Relaxed structures: MgHfCuZn

One point defect at a time was put into MgHfCuZn: Mg vacancy; Zn-on-Mg antisite; Hf-on-Cu antisite. The perfect cell has 32 atoms. Its lattice was held, and the atoms relaxed.

MgHfCuZn (F-43m), relaxed in r2SCAN+SOC:
{"group": "F-43m", "cell": {"a": 6.387}, "sites": [["Cu", "4d", 0.25, 0.25, 0.75], ["Hf", "4b", 0, 0, 0.5], ["Mg", "4a", 0, 0, 0], ["Zn", "4c", 0.25, 0.25, 0.25]]}

A neutral Mg vacancy in MgHfCuZn (F-43m), 32-atom cell, relaxed in r2SCAN:
{"group": "F-43m", "cell": {"a": 12.779}, "sites": [["Cu", "16e", 0.1213, 0.1213, 0.1213], ["Cu", "16e", 0.1248, 0.1248, 0.6248], ["Hf", "4c", 0.25, 0.25, 0.25], ["Hf", "4d", 0.25, 0.25, 0.75], ["Hf", "24f", 0, 0, 0.2512], ["Mg", "4b", 0, 0, 0.5], ["Mg", "24g", 0.0011, 0.25, 0.75], ["Zn", "16e", 0.117, 0.117, 0.883], ["Zn", "16e", 0.1251, 0.1251, 0.3749]]}

A neutral Mg vacancy in MgHfCuZn (F-43m), 32-atom cell, relaxed in PBEsol:
{"group": "F-43m", "cell": {"a": 12.714}, "sites": [["Cu", "16e", 0.1197, 0.1197, 0.1197], ["Cu", "16e", 0.1251, 0.1251, 0.6251], ["Hf", "4c", 0.25, 0.25, 0.25], ["Hf", "4d", 0.25, 0.25, 0.75], ["Hf", "24f", 0, 0, 0.2534], ["Mg", "4b", 0, 0, 0.5], ["Mg", "24g", 0.0016, 0.25, 0.75], ["Zn", "16e", 0.1136, 0.1136, 0.8864], ["Zn", "16e", 0.1257, 0.1257, 0.3743]]}

A neutral Mg vacancy in MgHfCuZn (F-43m), 32-atom cell, relaxed in r2SCAN+SOC:
{"group": "F-43m", "cell": {"a": 12.773}, "sites": [["Cu", "16e", 0.1212, 0.1212, 0.1212], ["Cu", "16e", 0.1248, 0.1248, 0.6248], ["Hf", "4c", 0.25, 0.25, 0.25], ["Hf", "4d", 0.25, 0.25, 0.75], ["Hf", "24f", 0, 0, 0.2513], ["Mg", "4b", 0, 0, 0.5], ["Mg", "24g", 0.0011, 0.25, 0.75], ["Zn", "16e", 0.1169, 0.1169, 0.8831], ["Zn", "16e", 0.1251, 0.1251, 0.3749]]}

A neutral Zn-on-Mg antisite in MgHfCuZn (F-43m), 32-atom cell, relaxed in r2SCAN:
{"group": "F-43m", "cell": {"a": 12.779}, "sites": [["Cu", "16e", 0.1235, 0.1235, 0.1235], ["Cu", "16e", 0.1241, 0.1241, 0.6241], ["Hf", "4c", 0.25, 0.25, 0.25], ["Hf", "4d", 0.25, 0.25, 0.75], ["Hf", "24f", 0, 0, 0.2486], ["Mg", "4b", 0, 0, 0.5], ["Mg", "24g", 0, 0.25, 0.25], ["Zn", "4a", 0, 0, 0], ["Zn", "16e", 0.1234, 0.1234, 0.8766], ["Zn", "16e", 0.1242, 0.1242, 0.3758]]}

A neutral Zn-on-Mg antisite in MgHfCuZn (F-43m), 32-atom cell, relaxed in PBEsol:
{"group": "F-43m", "cell": {"a": 12.714}, "sites": [["Cu", "16e", 0.1234, 0.1234, 0.1234], ["Cu", "16e", 0.1241, 0.1241, 0.6241], ["Hf", "4c", 0.25, 0.25, 0.25], ["Hf", "4d", 0.25, 0.25, 0.75], ["Hf", "24f", 0, 0, 0.2486], ["Mg", "4b", 0, 0, 0.5], ["Mg", "24g", 0, 0.25, 0.25], ["Zn", "4a", 0, 0, 0], ["Zn", "16e", 0.1234, 0.1234, 0.8766], ["Zn", "16e", 0.1243, 0.1243, 0.3757]]}

A neutral Zn-on-Mg antisite in MgHfCuZn (F-43m), 32-atom cell, relaxed in r2SCAN+SOC:
{"group": "F-43m", "cell": {"a": 12.773}, "sites": [["Cu", "16e", 0.1234, 0.1234, 0.1234], ["Cu", "16e", 0.1241, 0.1241, 0.6241], ["Hf", "4c", 0.25, 0.25, 0.25], ["Hf", "4d", 0.25, 0.25, 0.75], ["Hf", "24f", 0, 0, 0.2486], ["Mg", "4b", 0, 0, 0.5], ["Mg", "24g", 0, 0.25, 0.25], ["Zn", "4a", 0, 0, 0], ["Zn", "16e", 0.1234, 0.1234, 0.8766], ["Zn", "16e", 0.1242, 0.1242, 0.3758]]}

A neutral Hf-on-Cu antisite in MgHfCuZn (F-43m), 32-atom cell, relaxed in r2SCAN:
{"group": "F-43m", "cell": {"a": 12.779}, "sites": [["Cu", "4c", 0.25, 0.25, 0.25], ["Cu", "24f", 0, 0, 0.2537], ["Hf", "4d", 0.25, 0.25, 0.75], ["Hf", "16e", 0.1176, 0.1176, 0.8824], ["Hf", "16e", 0.1276, 0.1276, 0.3724], ["Mg", "16e", 0.1203, 0.1203, 0.6203], ["Mg", "16e", 0.1271, 0.1271, 0.1271], ["Zn", "4a", 0, 0, 0], ["Zn", "4b", 0, 0, 0.5], ["Zn", "24g", 0.0098, 0.25, 0.75]]}

A neutral Hf-on-Cu antisite in MgHfCuZn (F-43m), 32-atom cell, relaxed in PBEsol:
{"group": "F-43m", "cell": {"a": 12.714}, "sites": [["Cu", "4c", 0.25, 0.25, 0.25], ["Cu", "24f", 0, 0, 0.2532], ["Hf", "4d", 0.25, 0.25, 0.75], ["Hf", "16e", 0.1183, 0.1183, 0.8817], ["Hf", "16e", 0.1273, 0.1273, 0.3727], ["Mg", "16e", 0.1203, 0.1203, 0.6203], ["Mg", "16e", 0.1269, 0.1269, 0.1269], ["Zn", "4a", 0, 0, 0], ["Zn", "4b", 0, 0, 0.5], ["Zn", "24g", 0.009, 0.25, 0.75]]}

A neutral Hf-on-Cu antisite in MgHfCuZn (F-43m), 32-atom cell, relaxed in r2SCAN+SOC:
{"group": "F-43m", "cell": {"a": 12.773}, "sites": [["Cu", "4c", 0.25, 0.25, 0.25], ["Cu", "24f", 0, 0, 0.2537], ["Hf", "4d", 0.25, 0.25, 0.75], ["Hf", "16e", 0.1175, 0.1175, 0.8825], ["Hf", "16e", 0.1276, 0.1276, 0.3724], ["Mg", "16e", 0.1204, 0.1204, 0.6204], ["Mg", "16e", 0.1271, 0.1271, 0.1271], ["Zn", "4a", 0, 0, 0], ["Zn", "4b", 0, 0, 0.5], ["Zn", "24g", 0.0099, 0.25, 0.75]]}
